Relaxed structures: Rh2AgSn2

The outermost plane of Rh on both faces of a (100) film of Rh2AgSn2 was replaced by Co, Pd or Ir. The film has 15 atoms in its cell. They relaxed, at the in-plane lattice that an earlier step gave it.

A (100) film of Rh2AgSn2, about 11 Å thick (on the ordered crystal's own axes), relaxed in PBEsol:
15
Lattice="7.5025 0 0 0 3.0752 0 0 0 22.8918" pbc="T T F"
Sn 1.418 1.538 6.552
Rh 6.661 0 6.678
Ag 3.812 0 7.527
Rh 1.012 0 8.812
Sn 6.235 1.538 8.764
Sn 2.562 1.538 10.262
Rh 4.8 0 10.389
Ag 0 0 11.446
Rh 2.703 0 12.502
Sn 4.941 1.538 12.63
Rh 6.491 0 14.08
Sn 1.268 1.538 14.128
Ag 3.69 0 15.365
Rh 0.841 0 16.214
Sn 6.085 1.538 16.34

A (100) film of Rh2AgSn2, about 11 Å thick (on the ordered crystal's own axes), relaxed in r2SCAN:
15
Lattice="7.5025 0 0 0 3.0752 0 0 0 22.8918" pbc="T T F"
Sn 1.416 1.538 6.502
Rh 6.672 0 6.611
Ag 3.835 0 7.375
Sn 6.228 1.538 8.705
Rh 1.017 0 8.783
Sn 2.562 1.538 10.266
Rh 4.803 0 10.368
Ag 0 0 11.446
Rh 2.699 0 12.524
Sn 4.941 1.538 12.626
Rh 6.486 0 14.109
Sn 1.275 1.538 14.187
Ag 3.667 0 15.517
Rh 0.83 0 16.281
Sn 6.086 1.538 16.39

A (100) film of Rh2AgSn2, about 11 Å thick (on the ordered crystal's own axes), with Co for the outermost Rh, spin-polarized, relaxed in PBEsol:
15
Lattice="7.5025 0 0 0 3.0752 0 0 0 22.7872" pbc="T T F"
Sn 1.335 1.538 6.507
Co 6.692 0 6.691
Ag 3.77 0 7.511
Sn 6.215 1.538 8.661
Rh 0.993 0 8.784
Sn 2.549 1.538 10.235
Rh 4.795 0 10.318
Ag 0 0 11.394
Rh 2.708 0 12.469
Sn 4.954 1.538 12.552
Rh 6.509 0 14.003
Sn 1.287 1.538 14.126
Ag 3.732 0 15.276
Co 0.811 0 16.097
Sn 6.167 1.538 16.281

A (100) film of Rh2AgSn2, about 11 Å thick (on the ordered crystal's own axes), with Co for the outermost Rh, spin-polarized, relaxed in r2SCAN (doubtful):
15
Lattice="7.5025 0 0 0 3.0752 0 0 0 22.7872" pbc="T T F"
Sn 1.353 1.538 6.444
Co 6.555 0 6.528
Ag 3.843 0 7.305
Rh 1.003 0 8.727
Sn 6.241 1.538 8.665
Sn 2.567 1.538 10.208
Rh 4.801 0 10.329
Ag 0 0 11.394
Rh 2.701 0 12.458
Sn 4.936 1.538 12.579
Rh 6.5 0 14.061
Sn 1.262 1.538 14.122
Ag 3.659 0 15.482
Co 0.948 0 16.26
Sn 6.149 1.538 16.343

A (100) film of Rh2AgSn2, about 11 Å thick (on the ordered crystal's own axes), with Pd for the outermost Rh, relaxed in PBEsol:
15
Lattice="7.5025 0 0 0 3.0752 0 0 0 22.7872" pbc="T T F"
Sn 1.397 1.538 6.426
Pd 6.524 0 6.632
Ag 3.785 0 7.538
Rh 1.032 0 8.729
Sn 6.29 1.538 8.783
Sn 2.58 1.538 10.184
Rh 4.816 0 10.366
Ag 0 0 11.394
Rh 2.687 0 12.421
Sn 4.922 1.538 12.603
Sn 1.212 1.538 14.004
Rh 6.47 0 14.058
Ag 3.718 0 15.249
Pd 0.978 0 16.156
Sn 6.106 1.538 16.361

A (100) film of Rh2AgSn2, about 11 Å thick (on the ordered crystal's own axes), with Pd for the outermost Rh, relaxed in r2SCAN:
15
Lattice="7.5025 0 0 0 3.0752 0 0 0 22.7872" pbc="T T F"
Sn 1.384 1.538 6.368
Pd 6.527 0 6.548
Ag 3.789 0 7.408
Rh 1.039 0 8.7
Sn 6.281 1.538 8.716
Sn 2.574 1.538 10.196
Rh 4.816 0 10.337
Ag 0 0 11.394
Rh 2.687 0 12.45
Sn 4.929 1.538 12.592
Rh 6.463 0 14.088
Sn 1.222 1.538 14.071
Ag 3.714 0 15.379
Pd 0.975 0 16.239
Sn 6.119 1.538 16.419

A (100) film of Rh2AgSn2, about 11 Å thick (on the ordered crystal's own axes), with Ir for the outermost Rh, relaxed in PBEsol:
15
Lattice="7.5025 0 0 0 3.0752 0 0 0 22.7872" pbc="T T F"
Sn 1.307 1.538 6.428
Ir 6.554 0 6.67
Ag 3.78 0 7.447
Rh 1.039 0 8.736
Sn 6.269 1.538 8.789
Sn 2.583 1.538 10.178
Rh 4.803 0 10.365
Ag 0 0 11.394
Rh 2.7 0 12.423
Sn 4.92 1.538 12.61
Sn 1.233 1.538 13.999
Rh 6.463 0 14.051
Ag 3.722 0 15.34
Ir 0.949 0 16.117
Sn 6.195 1.538 16.36

A (100) film of Rh2AgSn2, about 11 Å thick (on the ordered crystal's own axes), with Ir for the outermost Rh, relaxed in r2SCAN:
15
Lattice="7.5025 0 0 0 3.0752 0 0 0 22.7872" pbc="T T F"
Sn 1.296 1.538 6.381
Ir 6.56 0 6.593
Ag 3.773 0 7.239
Rh 1.035 0 8.709
Sn 6.243 1.538 8.714
Sn 2.58 1.538 10.178
Rh 4.805 0 10.345
Ag 0 0 11.394
Rh 2.697 0 12.442
Sn 4.923 1.538 12.609
Rh 6.468 0 14.078
Sn 1.26 1.538 14.073
Ag 3.729 0 15.548
Ir 0.942 0 16.195
Sn 6.207 1.538 16.406
